Relaxed structures: ScNbPTe2

In ScNbPTe2, every Te atom was replaced by S or Se. Each began in the structure of ScNbPTe2, and the atoms and the lattice relaxed within its symmetry.

ScNbPSe2 (R3m), held on the lattice of ScNbPTe2, relaxed in PBE+D3(BJ) (VASP):
{"group": "R3m", "cell": {"a": 3.656, "c": 28.844}, "sites": [["Nb", "3a", 0, 0, 0.3852], ["P", "3a", 0, 0, 0.0022], ["Sc", "3a", 0, 0, 0.6122], ["Se", "3a", 0, 0, 0.2255], ["Se", "3a", 0, 0, 0.7748]]}
